Relaxed structures: Sr2HgO2Br2

In Sr2HgO2Br2, one Hg atom in 4 was replaced by Zn or In. All runs used one cell of 28 atoms, in which the atoms and the lattice relaxed.

Sr2HgO2Br2 (C2/m), relaxed in r2SCAN+D3(BJ)-ATM:
{"group": "C2/m", "cell": {"a": 11.925, "b": 4.025, "c": 8.071, "beta": 122.88}, "sites": [["Br", "4i", 0.0809, 0.5, 0.3738], ["Hg", "2a", 0, 0, 0], ["O", "4i", 0.1876, 0, 0.0673], ["Sr", "4i", 0.191, 0, 0.7638]]}

Zn substituting for Hg in Sr2HgO2Br2 (C2/m), 1 in 4, relaxed in HSE06:
{"group": "C2/m", "cell": {"a": 16.131, "b": 8.103, "c": 11.879, "beta": 122.45}, "sites": [["Br", "4i", 0.1858, 0.5, 0.5827], ["Br", "4i", 0.189, 0, 0.581], ["Br", "8j", 0.1828, 0.2448, 0.0763], ["Hg", "2b", 0, 0.5, 0], ["Hg", "4h", 0, 0.2441, 0.5], ["O", "4i", 0.0309, 0, 0.1697], ["O", "4i", 0.0346, 0.5, 0.1878], ["O", "8j", 0.0325, 0.2456, 0.6872], ["Sr", "4i", 0.1141, 0.5, 0.8027], ["Sr", "4i", 0.1158, 0, 0.8134], ["Sr", "8j", 0.116, 0.2457, 0.3016], ["Zn", "2a", 0, 0, 0]]}

Zn substituting for Hg in Sr2HgO2Br2 (C2/m), 1 in 4, relaxed in PBEsol:
{"group": "C2/m", "cell": {"a": 15.864, "b": 8.012, "c": 11.738, "beta": 122.45}, "sites": [["Br", "4i", 0.1848, 0.5, 0.5814], ["Br", "4i", 0.1882, 0, 0.5811], ["Br", "8j", 0.1827, 0.2448, 0.0769], ["Hg", "2b", 0, 0.5, 0], ["Hg", "4h", 0, 0.2437, 0.5], ["O", "4i", 0.0312, 0, 0.1707], ["O", "4i", 0.0354, 0.5, 0.1902], ["O", "8j", 0.0334, 0.2454, 0.6896], ["Sr", "4i", 0.1163, 0.5, 0.8045], ["Sr", "4i", 0.1185, 0, 0.8153], ["Sr", "8j", 0.1179, 0.2454, 0.3033], ["Zn", "2a", 0, 0, 0]]}

Zn substituting for Hg in Sr2HgO2Br2 (C2/m), 1 in 4, relaxed in r2SCAN:
{"group": "C2/m", "cell": {"a": 16.093, "b": 8.09, "c": 11.834, "beta": 122.54}, "sites": [["Br", "4i", 0.1848, 0.5, 0.5814], ["Br", "4i", 0.1883, 0, 0.5814], ["Br", "8j", 0.1827, 0.2452, 0.0771], ["Hg", "2b", 0, 0.5, 0], ["Hg", "4h", 0, 0.2437, 0.5], ["O", "4i", 0.0309, 0, 0.1696], ["O", "4i", 0.035, 0.5, 0.1894], ["O", "8j", 0.0331, 0.2453, 0.6888], ["Sr", "4i", 0.1155, 0.5, 0.8041], ["Sr", "4i", 0.1177, 0, 0.815], ["Sr", "8j", 0.1172, 0.2454, 0.303], ["Zn", "2a", 0, 0, 0]]}

Zn substituting for Hg in Sr2HgO2Br2 (C2/m), 1 in 4, relaxed in r2SCAN+D3(BJ)-ATM:
{"group": "C2/m", "cell": {"a": 15.994, "b": 8.049, "c": 11.801, "beta": 122.57}, "sites": [["Br", "4i", 0.1849, 0.5, 0.5816], ["Br", "4i", 0.1885, 0, 0.5821], ["Br", "8j", 0.1829, 0.2452, 0.0776], ["Hg", "2b", 0, 0.5, 0], ["Hg", "4h", 0, 0.2437, 0.5], ["O", "4i", 0.0309, 0, 0.1699], ["O", "4i", 0.0351, 0.5, 0.1897], ["O", "8j", 0.0333, 0.2453, 0.6892], ["Sr", "4i", 0.1164, 0.5, 0.8049], ["Sr", "4i", 0.1186, 0, 0.8156], ["Sr", "8j", 0.1179, 0.2454, 0.3036], ["Zn", "2a", 0, 0, 0]]}

In substituting for Hg in Sr2HgO2Br2 (C2/m), 1 in 4, spin-polarized, relaxed in HSE06:
{"group": "C2/m", "cell": {"a": 16.235, "b": 8.093, "c": 12.161, "beta": 122.83}, "sites": [["Br", "4i", 0.188, 0, 0.586], ["Br", "4i", 0.1896, 0.5, 0.5789], ["Br", "8j", 0.1838, 0.2428, 0.0757], ["Hg", "2b", 0, 0.5, 0], ["Hg", "4h", 0, 0.2558, 0.5], ["In", "2a", 0, 0, 0], ["O", "4i", 0.0322, 0.5, 0.1835], ["O", "4i", 0.0347, 0, 0.1947], ["O", "8j", 0.0336, 0.2547, 0.6837], ["Sr", "4i", 0.1134, 0, 0.7989], ["Sr", "4i", 0.1168, 0.5, 0.8086], ["Sr", "8j", 0.1158, 0.2512, 0.3094]]}

In substituting for Hg in Sr2HgO2Br2 (C2/m), 1 in 4, spin-polarized, relaxed in PBEsol:
{"group": "C2/m", "cell": {"a": 15.966, "b": 7.998, "c": 12.026, "beta": 122.82}, "sites": [["Br", "4i", 0.187, 0, 0.5844], ["Br", "4i", 0.1887, 0.5, 0.5794], ["Br", "8j", 0.1829, 0.2428, 0.0755], ["Hg", "2b", 0, 0.5, 0], ["Hg", "4h", 0, 0.2561, 0.5], ["In", "2a", 0, 0, 0], ["O", "4i", 0.0329, 0.5, 0.1858], ["O", "4i", 0.0351, 0, 0.1967], ["O", "8j", 0.0347, 0.2549, 0.686], ["Sr", "4i", 0.1158, 0, 0.8006], ["Sr", "4i", 0.1192, 0.5, 0.8109], ["Sr", "8j", 0.1177, 0.251, 0.3115]]}

In substituting for Hg in Sr2HgO2Br2 (C2/m), 1 in 4, spin-polarized, relaxed in r2SCAN:
{"group": "C2/m", "cell": {"a": 16.194, "b": 8.077, "c": 12.115, "beta": 122.86}, "sites": [["Br", "4i", 0.1873, 0, 0.5849], ["Br", "4i", 0.189, 0.5, 0.58], ["Br", "8j", 0.1836, 0.2437, 0.0766], ["Hg", "2b", 0, 0.5, 0], ["Hg", "4h", 0, 0.2559, 0.5], ["In", "2a", 0, 0, 0], ["O", "4i", 0.0326, 0.5, 0.1851], ["O", "4i", 0.0347, 0, 0.1955], ["O", "8j", 0.0341, 0.2548, 0.6852], ["Sr", "4i", 0.115, 0, 0.8003], ["Sr", "4i", 0.1184, 0.5, 0.8103], ["Sr", "8j", 0.1171, 0.251, 0.3109]]}

In substituting for Hg in Sr2HgO2Br2 (C2/m), 1 in 4, spin-polarized, relaxed in r2SCAN+D3(BJ)-ATM:
{"group": "C2/m", "cell": {"a": 16.107, "b": 8.034, "c": 12.079, "beta": 122.94}, "sites": [["Br", "4i", 0.1874, 0, 0.5851], ["Br", "4i", 0.189, 0.5, 0.5804], ["Br", "8j", 0.1842, 0.2442, 0.0776], ["Hg", "2b", 0, 0.5, 0], ["Hg", "4h", 0, 0.2558, 0.5], ["In", "2a", 0, 0, 0], ["O", "4i", 0.0327, 0.5, 0.1854], ["O", "4i", 0.0347, 0, 0.1958], ["O", "8j", 0.0346, 0.2547, 0.6856], ["Sr", "4i", 0.1161, 0, 0.8014], ["Sr", "4i", 0.1194, 0.5, 0.8112], ["Sr", "8j", 0.1177, 0.251, 0.3117]]}
